Relaxed structures: Y8CSe3S4

One point defect at a time was put into Y8CSe3S4: Se vacancy; S-on-Se antisite; Y interstitial. The perfect cell has 32 atoms. Its lattice was held, and the atoms relaxed.

Y8CSe3S4 (R-3m), relaxed in r2SCAN:
{"group": "R-3m", "cell": {"a": 7.931, "c": 19.173}, "sites": [["C", "3a", 0, 0, 0], ["S", "3b", 0, 0, 0.5], ["S", "9d", 0, 0.5, 0.5], ["Se", "9e", 0, 0.5, 0], ["Y", "6c", 0, 0, 0.2431], ["Y", "18h", 0.0363, 0.5181, 0.746]]}

Y8CSe3S4 (R-3m), relaxed in PBEsol:
{"group": "R-3m", "cell": {"a": 7.831, "c": 18.935}, "sites": [["C", "3a", 0, 0, 0], ["S", "3b", 0, 0, 0.5], ["S", "9d", 0, 0.5, 0.5], ["Se", "9e", 0, 0.5, 0], ["Y", "6c", 0, 0, 0.2433], ["Y", "18h", 0.0343, 0.5172, 0.7464]]}

A neutral Se vacancy in Y8CSe3S4 (R-3m), 32-atom cell, relaxed in r2SCAN:
{"group": "C2/m", "cell": {"a": 13.738, "b": 7.931, "c": 13.577, "beta": 109.71}, "sites": [["C", "2a", 0, 0, 0], ["C", "2d", 0, 0.5, 0.5], ["S", "4i", 0.2477, 0.5, 0.7453], ["S", "4i", 0.249, 0, 0.7486], ["S", "8j", 0, 0.2492, 0.7492], ["Se", "2b", 0, 0.5, 0], ["Se", "4e", 0.25, 0.25, 0], ["Se", "4f", 0.25, 0.25, 0.5], ["Y", "4i", 0.1078, 0.5, 0.3822], ["Y", "4i", 0.1086, 0, 0.88], ["Y", "4i", 0.121, 0.5, 0.863], ["Y", "4i", 0.1217, 0, 0.3675], ["Y", "8j", 0.1125, 0.2695, 0.6161], ["Y", "8j", 0.1147, 0.2234, 0.1208]]}

A neutral Se vacancy in Y8CSe3S4 (R-3m), 32-atom cell, relaxed in PBEsol:
{"group": "C2/m", "cell": {"a": 13.565, "b": 7.831, "c": 13.409, "beta": 109.71}, "sites": [["C", "2a", 0, 0, 0], ["C", "2d", 0, 0.5, 0.5], ["S", "4i", 0.2475, 0.5, 0.7451], ["S", "4i", 0.2493, 0, 0.7489], ["S", "8j", 0, 0.2489, 0.2512], ["Se", "2b", 0, 0.5, 0], ["Se", "4e", 0.25, 0.25, 0], ["Se", "4f", 0.25, 0.25, 0.5], ["Y", "4i", 0.1089, 0.5, 0.3813], ["Y", "4i", 0.1093, 0, 0.8795], ["Y", "4i", 0.1212, 0.5, 0.8632], ["Y", "4i", 0.1225, 0, 0.3674], ["Y", "8j", 0.1135, 0.2691, 0.617], ["Y", "8j", 0.1156, 0.2249, 0.1216]]}

A neutral S-on-Se antisite in Y8CSe3S4 (R-3m), 32-atom cell, relaxed in r2SCAN:
{"group": "C2/m", "cell": {"a": 13.738, "b": 7.931, "c": 13.577, "beta": 109.71}, "sites": [["C", "2a", 0, 0, 0], ["C", "2d", 0, 0.5, 0.5], ["S", "2c", 0, 0, 0.5], ["S", "4i", 0.2495, 0.5, 0.7464], ["S", "4i", 0.2497, 0, 0.7492], ["S", "8j", 0.0004, 0.25, 0.7499], ["Se", "2b", 0, 0.5, 0], ["Se", "4e", 0.25, 0.25, 0], ["Se", "4f", 0.25, 0.25, 0.5], ["Y", "4i", 0.1084, 0.5, 0.3811], ["Y", "4i", 0.1089, 0, 0.8808], ["Y", "4i", 0.1175, 0, 0.3681], ["Y", "4i", 0.1215, 0.5, 0.8641], ["Y", "8j", 0.1115, 0.2721, 0.6163], ["Y", "8j", 0.1139, 0.2226, 0.1194]]}

A neutral S-on-Se antisite in Y8CSe3S4 (R-3m), 32-atom cell, relaxed in PBEsol:
{"group": "C2/m", "cell": {"a": 13.565, "b": 7.831, "c": 13.409, "beta": 109.71}, "sites": [["C", "2a", 0, 0, 0], ["C", "2d", 0, 0.5, 0.5], ["S", "2c", 0, 0, 0.5], ["S", "4i", 0.2495, 0.5, 0.7461], ["S", "4i", 0.2498, 0, 0.7494], ["S", "8j", 0.0003, 0.2501, 0.7498], ["Se", "2b", 0, 0.5, 0], ["Se", "4e", 0.25, 0.25, 0], ["Se", "4f", 0.25, 0.25, 0.5], ["Y", "4i", 0.1092, 0.5, 0.3805], ["Y", "4i", 0.1096, 0, 0.8802], ["Y", "4i", 0.1176, 0, 0.3685], ["Y", "4i", 0.1218, 0.5, 0.8644], ["Y", "8j", 0.1121, 0.2705, 0.6169], ["Y", "8j", 0.1146, 0.2239, 0.12]]}

A neutral Y interstitial in Y8CSe3S4 (R-3m), 32-atom cell, relaxed in r2SCAN:
33
Lattice="3.9657 6.8688 0 3.9657 -6.8688 0 0 -4.5792 -12.7817" pbc="T T T"
Se 1.98 -7.982 -12.751
Se 5.951 -7.982 -12.751
C 3.966 2.215 -12.543
Y 3.966 -9.332 -11.153
Y 1.803 -5.616 -11.201
Y 6.129 -5.616 -11.201
Y 3.966 -2.28 -11.073
S 3.966 -6.879 -9.595
S 1.984 -3.449 -9.589
S 5.948 -3.449 -9.589
S 3.966 0.01 -9.611
Y 3.966 2.27 -8.083
Y 3.966 -4.379 -7.98
Y 2.169 -1.262 -8.027
Y 5.762 -1.262 -8.027
C 3.966 -2.376 -6.583
Se 3.966 -9.092 -6.496
Se 2.007 -5.735 -6.424
Se 5.925 -5.735 -6.424
Y 3.966 -0.456 -5.277
Y 2.26 -3.285 -4.979
Y 5.672 -3.285 -4.979
Y 3.966 -6.829 -4.622
S 3.966 3.331 -3.525
S 3.966 -4.555 -3.195
S 2.117 -0.981 -3.177
S 5.815 -0.981 -3.177
Y 3.966 1.006 -2.768
Y 3.966 -2.348 -1.726
Y 3.966 4.92 -1.4
Y 1.501 1.031 -1.256
Y 6.43 1.031 -1.256
Se 3.966 0.036 -0.046

A neutral Y interstitial in Y8CSe3S4 (R-3m), 32-atom cell, relaxed in PBEsol:
33
Lattice="3.9157 6.7823 0 3.9157 -6.7823 0 0 -4.5215 -12.6232" pbc="T T T"
Se 1.963 -7.886 -12.586
Se 5.869 -7.886 -12.586
C 3.916 2.204 -12.382
Y 3.916 -9.203 -10.989
Y 1.8 -5.556 -11.044
Y 6.031 -5.556 -11.044
Y 3.916 -2.256 -10.942
S 3.916 -6.791 -9.474
S 1.963 -3.41 -9.47
S 5.868 -3.41 -9.47
S 3.916 0.006 -9.491
Y 3.916 2.243 -7.984
Y 3.916 -4.351 -7.901
Y 2.123 -1.242 -7.946
Y 5.709 -1.242 -7.946
C 3.916 -2.347 -6.515
Se 3.916 -8.984 -6.412
Se 1.983 -5.674 -6.345
Se 5.849 -5.674 -6.345
Y 3.916 -0.457 -5.21
Y 2.237 -3.26 -4.922
Y 5.595 -3.26 -4.922
Y 3.916 -6.76 -4.564
S 3.916 3.366 -3.508
S 3.916 -4.511 -3.144
S 2.097 -0.957 -3.135
S 5.734 -0.957 -3.135
Y 3.916 1.051 -2.76
Y 3.916 -2.314 -1.701
Y 3.916 4.848 -1.361
Y 1.496 1.01 -1.23
Y 6.335 1.01 -1.23
Se 3.916 0.037 -0.056
